Relaxed structures: MnFe2ZnN

In MnFe2ZnN, one Fe atom in 12 was replaced by Co, Ni or Cd. All runs used one cell of 30 atoms, in which the atoms and the lattice relaxed.

MnFe2ZnN (P4/mmm), spin-polarized, relaxed in PBEsol:
{"group": "P4/mmm", "cell": {"a": 3.709, "c": 3.701}, "sites": [["Fe", "2e", 0, 0.5, 0.5], ["Mn", "1a", 0, 0, 0], ["N", "1b", 0, 0, 0.5], ["Zn", "1c", 0.5, 0.5, 0]]}

Co substituting for Fe in MnFe2ZnN (P4/mmm), 1 in 12, spin-polarized, relaxed in PBEsol:
{"group": "C2/m", "cell": {"a": 10.475, "b": 7.43, "c": 8.274, "beta": 108.3}, "sites": [["Co", "2b", 0, 0.5, 0], ["Fe", "2a", 0, 0, 0], ["Fe", "4h", 0, 0.2491, 0.5], ["Fe", "4i", 0.1661, 0.5, 0.6664], ["Fe", "4i", 0.1679, 0, 0.6673], ["Fe", "8j", 0.1662, 0.2496, 0.1665], ["Mn", "4f", 0.25, 0.25, 0.5], ["Mn", "8j", 0.0833, 0.2489, 0.8333], ["N", "4g", 0, 0.2497, 0], ["N", "8j", 0.1667, 0.25, 0.6665], ["Zn", "4i", 0.0828, 0.5, 0.3325], ["Zn", "4i", 0.0834, 0, 0.3332], ["Zn", "4i", 0.2493, 0.5, 0.9996]]}

Co substituting for Fe in MnFe2ZnN (P4/mmm), 1 in 12, spin-polarized, relaxed in r2SCAN (doubtful):
{"group": "C2/m", "cell": {"a": 11.015, "b": 7.534, "c": 8.856, "beta": 111.48}, "sites": [["Co", "2b", 0, 0.5, 0], ["Fe", "2a", 0, 0, 0], ["Fe", "4h", 0, 0.2474, 0.5], ["Fe", "4i", 0.1647, 0.5, 0.6652], ["Fe", "4i", 0.1689, 0, 0.6695], ["Fe", "8j", 0.1669, 0.2526, 0.1667], ["Mn", "4f", 0.25, 0.25, 0.5], ["Mn", "8j", 0.0829, 0.2519, 0.8335], ["N", "4g", 0, 0.2515, 0], ["N", "8j", 0.1663, 0.2509, 0.6669], ["Zn", "4i", 0.0834, 0.5, 0.3342], ["Zn", "4i", 0.0839, 0, 0.3331], ["Zn", "4i", 0.2494, 0, 0.0008]]}

Ni substituting for Fe in MnFe2ZnN (P4/mmm), 1 in 12, spin-polarized, relaxed in PBEsol:
{"group": "C2/m", "cell": {"a": 10.473, "b": 7.454, "c": 8.268, "beta": 108.34}, "sites": [["Fe", "2a", 0, 0, 0], ["Fe", "4h", 0, 0.2477, 0.5], ["Fe", "4i", 0.166, 0.5, 0.6669], ["Fe", "4i", 0.1697, 0, 0.6679], ["Fe", "8j", 0.1657, 0.2489, 0.1666], ["Mn", "4f", 0.25, 0.25, 0.5], ["Mn", "8j", 0.0834, 0.2461, 0.8333], ["N", "4g", 0, 0.2483, 0], ["N", "8j", 0.1668, 0.2499, 0.6664], ["Ni", "2b", 0, 0.5, 0], ["Zn", "4i", 0.0822, 0.5, 0.333], ["Zn", "4i", 0.0836, 0, 0.3337], ["Zn", "4i", 0.2489, 0.5, 0.9989]]}

Ni substituting for Fe in MnFe2ZnN (P4/mmm), 1 in 12, spin-polarized, relaxed in r2SCAN (doubtful):
{"group": "C2/m", "cell": {"a": 11.054, "b": 7.521, "c": 8.835, "beta": 111.42}, "sites": [["Fe", "2a", 0, 0, 0], ["Fe", "4h", 0, 0.2349, 0.5], ["Fe", "4i", 0.1562, 0.5, 0.6595], ["Fe", "4i", 0.1775, 0, 0.6766], ["Fe", "8j", 0.1673, 0.2432, 0.1659], ["Mn", "4f", 0.25, 0.25, 0.5], ["Mn", "8j", 0.0819, 0.2477, 0.8333], ["N", "4g", 0, 0.2519, 0], ["N", "8j", 0.1651, 0.2501, 0.666], ["Ni", "2b", 0, 0.5, 0], ["Zn", "4i", 0.0829, 0.5, 0.3322], ["Zn", "4i", 0.0859, 0, 0.3322], ["Zn", "4i", 0.2486, 0.5, 0.998]]}

Cd substituting for Fe in MnFe2ZnN (P4/mmm), 1 in 12, spin-polarized, relaxed in PBEsol:
{"group": "C2/m", "cell": {"a": 10.447, "b": 7.743, "c": 8.246, "beta": 108.34}, "sites": [["Cd", "2b", 0, 0.5, 0], ["Fe", "2a", 0, 0, 0], ["Fe", "4h", 0, 0.2451, 0.5], ["Fe", "4i", 0.1652, 0.5, 0.6695], ["Fe", "4i", 0.1727, 0, 0.6693], ["Fe", "8j", 0.166, 0.2386, 0.1681], ["Mn", "4f", 0.25, 0.25, 0.5], ["Mn", "8j", 0.083, 0.2357, 0.8321], ["N", "4g", 0, 0.2281, 0], ["N", "8j", 0.1669, 0.2495, 0.6666], ["Zn", "4i", 0.0843, 0.5, 0.3446], ["Zn", "4i", 0.0847, 0, 0.3386], ["Zn", "4i", 0.2463, 0, 0.0014]]}

Cd substituting for Fe in MnFe2ZnN (P4/mmm), 1 in 12, spin-polarized, relaxed in r2SCAN (doubtful):
{"group": "C2/m", "cell": {"a": 10.936, "b": 7.875, "c": 8.819, "beta": 112.02}, "sites": [["Cd", "2b", 0, 0.5, 0], ["Fe", "2a", 0, 0, 0], ["Fe", "4h", 0, 0.2462, 0.5], ["Fe", "4i", 0.1637, 0.5, 0.6684], ["Fe", "4i", 0.174, 0, 0.672], ["Fe", "8j", 0.169, 0.2367, 0.1684], ["Mn", "4f", 0.25, 0.25, 0.5], ["Mn", "8j", 0.0821, 0.241, 0.832], ["N", "4g", 0, 0.2292, 0], ["N", "8j", 0.166, 0.2432, 0.6665], ["Zn", "4i", 0.0838, 0.5, 0.3437], ["Zn", "4i", 0.0863, 0, 0.3368], ["Zn", "4i", 0.2464, 0, 0.0044]]}
